Relaxed structures: ZrN

The outermost plane of Zr on both faces of a (10-10) film of ZrN was replaced by Nb, Hf or Ta. The film has 12 atoms in its cell. They relaxed, at the in-plane lattice that an earlier step gave it.

A (10-10) film of ZrN, about 8 Å thick, relaxed in rev-vdW-DF2 (CP2K):
12
Lattice="3.1938 0 0 0 5.4952 0 0 0 20.3719" pbc="T T F"
Zr 0 1.374 6.715
N 1.597 0.007 7.404
N 1.597 2.741 7.404
Zr 0 4.121 8.24
Zr 1.597 1.374 9.305
N 0 0 10.186
N 0 2.748 10.186
Zr 1.597 4.121 11.067
Zr 0 1.374 12.132
N 1.597 2.755 12.968
N 1.597 5.488 12.968
Zr 0 4.121 13.657

A (10-10) film of ZrN, about 8 Å thick, with Nb for the outermost Zr, relaxed in PBE (Quantum ESPRESSO):
12
Lattice="3.1938 0 0 0 5.4952 0 0 0 19.9202" pbc="T T F"
Nb 0 1.374 6.617
N 1.597 0.044 7.181
N 1.597 2.704 7.181
Zr 0 4.121 7.973
Zr 1.597 1.374 9.116
N 0 0 9.96
N 0 2.748 9.96
Zr 1.597 4.121 10.804
Zr 0 1.374 11.947
N 1.597 2.791 12.739
N 1.597 5.452 12.739
Nb 0 4.121 13.303

A (10-10) film of ZrN, about 8 Å thick, with Nb for the outermost Zr, relaxed in rev-vdW-DF2 (CP2K):
12
Lattice="3.1938 0 0 0 5.4952 0 0 0 19.9202" pbc="T T F"
Nb 0 1.374 6.604
N 1.597 0.043 7.188
N 1.597 2.705 7.188
Zr 0 4.121 7.977
Zr 1.597 1.374 9.113
N 0 0 9.96
N 0 2.748 9.96
Zr 1.597 4.121 10.807
Zr 0 1.374 11.943
N 1.597 2.79 12.732
N 1.597 5.453 12.732
Nb 0 4.121 13.316

A (10-10) film of ZrN, about 8 Å thick, with Hf for the outermost Zr, relaxed in rev-vdW-DF2 (CP2K):
12
Lattice="3.1938 0 0 0 5.4952 0 0 0 19.9202" pbc="T T F"
Hf 0 1.374 6.532
N 1.597 0.02 7.148
N 1.597 2.728 7.148
Zr 0 4.121 8.004
Zr 1.597 1.374 9.091
N 0 0 9.96
N 0 2.748 9.96
Zr 1.597 4.121 10.829
Zr 0 1.374 11.917
N 1.597 2.768 12.773
N 1.597 5.475 12.773
Hf 0 4.121 13.388

A (10-10) film of ZrN, about 8 Å thick, with Ta for the outermost Zr, relaxed in rev-vdW-DF2 (CP2K):
12
Lattice="3.1938 0 0 0 5.4952 0 0 0 19.9202" pbc="T T F"
Ta 0 1.374 6.633
N 1.597 0.055 7.124
N 1.597 2.692 7.124
Zr 0 4.121 7.971
Zr 1.597 1.374 9.135
N 0 0 9.96
N 0 2.748 9.96
Zr 1.597 4.121 10.785
Zr 0 1.374 11.949
N 1.597 2.803 12.797
N 1.597 5.44 12.797
Ta 0 4.121 13.287
